Relaxed structures: GdIr2Si2

Films of GdIr2Si2 with (100) faces were cut to different thicknesses. Each has the bulk's composition, and bare surfaces. The in-plane lattice was held at the bulk's, and all atoms relaxed.

GdIr2Si2 (I4/mmm), spin-polarized, not the ground state, relaxed in PBEsol:
{"group": "I4/mmm", "cell": {"a": 4.047, "c": 9.951}, "sites": [["Gd", "2a", 0, 0, 0], ["Ir", "4d", 0, 0.5, 0.25], ["Si", "4e", 0, 0, 0.378]]}

GdIr2Si2 (I4/mmm), spin-polarized, not the ground state, relaxed in r2SCAN:
{"group": "I4/mmm", "cell": {"a": 4.073, "c": 9.985}, "sites": [["Gd", "2a", 0, 0, 0], ["Ir", "4d", 0, 0.5, 0.25], ["Si", "4e", 0, 0, 0.3769]]}

The (100) surface of GdIr2Si2 (I4/mmm), 4.0 Å film, spin-polarized, not the ground state, relaxed in PBEsol:
10
Lattice="9.9513 0 0 0 4.0472 0 0 0 15.0237" pbc="T T F"
Si 1.303 2.024 6.321
Si 8.648 2.024 6.321
Ir 2.396 0 6.598
Ir 7.555 0 6.598
Gd 4.976 2.024 6.797
Gd 0 0 8.227
Ir 2.579 2.024 8.426
Ir 7.372 2.024 8.426
Si 3.672 0 8.702
Si 6.279 0 8.702

The (100) surface of GdIr2Si2 (I4/mmm), 4.0 Å film, spin-polarized, not the ground state, relaxed in r2SCAN:
10
Lattice="9.9853 0 0 0 4.0729 0 0 0 15.0237" pbc="T T F"
Si 1.323 2.036 6.322
Si 8.663 2.036 6.322
Ir 2.388 0 6.595
Ir 7.597 0 6.595
Gd 4.993 2.036 6.805
Gd 0 0 8.219
Ir 2.605 2.036 8.429
Ir 7.38 2.036 8.429
Si 3.67 0 8.701
Si 6.315 0 8.701

The (100) surface of GdIr2Si2 (I4/mmm), 6.1 Å film, spin-polarized, not the ground state, relaxed in PBEsol:
15
Lattice="9.9513 0 0 0 4.0472 0 0 0 17.0473" pbc="T T F"
Si 1.282 2.024 6.375
Si 8.669 2.024 6.375
Ir 2.426 0 6.594
Ir 7.525 0 6.594
Gd 4.976 2.024 6.555
Gd 0 0 8.524
Si 3.747 0 8.524
Si 6.204 0 8.524
Ir 2.54 2.024 8.524
Ir 7.411 2.024 8.524
Ir 2.426 0 10.453
Ir 7.525 0 10.453
Gd 4.976 2.024 10.492
Si 1.282 2.024 10.672
Si 8.669 2.024 10.672

The (100) surface of GdIr2Si2 (I4/mmm), 6.1 Å film, spin-polarized, not the ground state, relaxed in r2SCAN:
15
Lattice="9.9853 0 0 0 4.0729 0 0 0 17.0473" pbc="T T F"
Si 1.325 2.036 6.355
Si 8.66 2.036 6.355
Gd 4.993 2.036 6.521
Ir 2.441 0 6.587
Ir 7.544 0 6.587
Gd 0 0 8.524
Si 3.75 0 8.524
Si 6.235 0 8.524
Ir 2.56 2.036 8.524
Ir 7.425 2.036 8.524
Ir 2.441 0 10.46
Ir 7.544 0 10.46
Gd 4.993 2.036 10.527
Si 1.325 2.036 10.692
Si 8.66 2.036 10.692

The (100) surface of GdIr2Si2 (I4/mmm), 8.1 Å film, spin-polarized, not the ground state, relaxed in PBEsol:
20
Lattice="9.9513 0 0 0 4.0472 0 0 0 19.071" pbc="T T F"
Si 1.323 2.024 6.353
Si 8.629 2.024 6.353
Ir 2.46 0 6.608
Ir 7.492 0 6.608
Gd 4.976 2.024 6.573
Gd 0 0 8.382
Ir 2.526 2.024 8.533
Ir 7.425 2.024 8.533
Si 3.765 0 8.564
Si 6.186 0 8.564
Ir 2.45 0 10.538
Ir 7.502 0 10.538
Si 1.211 2.024 10.506
Si 8.741 2.024 10.506
Gd 4.976 2.024 10.689
Gd 0 0 12.498
Ir 2.516 2.024 12.463
Ir 7.435 2.024 12.463
Si 3.653 0 12.718
Si 6.298 0 12.718

The (100) surface of GdIr2Si2 (I4/mmm), 8.1 Å film, spin-polarized, not the ground state, relaxed in r2SCAN:
20
Lattice="9.9853 0 0 0 4.0729 0 0 0 19.071" pbc="T T F"
Si 1.485 2.036 6.27
Si 8.5 2.036 6.27
Gd 4.993 2.036 6.464
Ir 2.549 0 6.59
Ir 7.437 0 6.59
Gd 0 0 8.27
Ir 2.559 2.036 8.53
Ir 7.426 2.036 8.53
Si 3.777 0 8.593
Si 6.208 0 8.593
Ir 2.433 0 10.541
Ir 7.552 0 10.541
Si 1.215 2.036 10.478
Si 8.77 2.036 10.478
Gd 4.993 2.036 10.801
Ir 2.444 2.036 12.481
Ir 7.541 2.036 12.481
Gd 0 0 12.607
Si 3.507 0 12.801
Si 6.478 0 12.801
